Relaxed structures: Pb6S3Se2Te

In Pb6S3Se2Te, every Pb atom was replaced by Ge, Cd or Sn. Each began in the structure of Pb6S3Se2Te, and the atoms and the lattice relaxed within its symmetry.

Sn6S3Se2Te (P2/m), held on the lattice of Pb6S3Se2Te, relaxed in PBEsol (VASP):
{"group": "P2/m", "cell": {"a": 7.432, "b": 4.292, "c": 10.514, "beta": 90.03}, "sites": [["S", "1d", 0.5, 0, 0], ["S", "2m", 0.1655, 0, 0.6663], ["Se", "2n", 0.3321, 0.5, 0.3409], ["Sn", "1f", 0, 0.5, 0.5], ["Sn", "1g", 0.5, 0, 0.5], ["Sn", "2m", 0.1567, 0, 0.1853], ["Sn", "2n", 0.3499, 0.5, 0.8366], ["Te", "1b", 0, 0.5, 0]]}
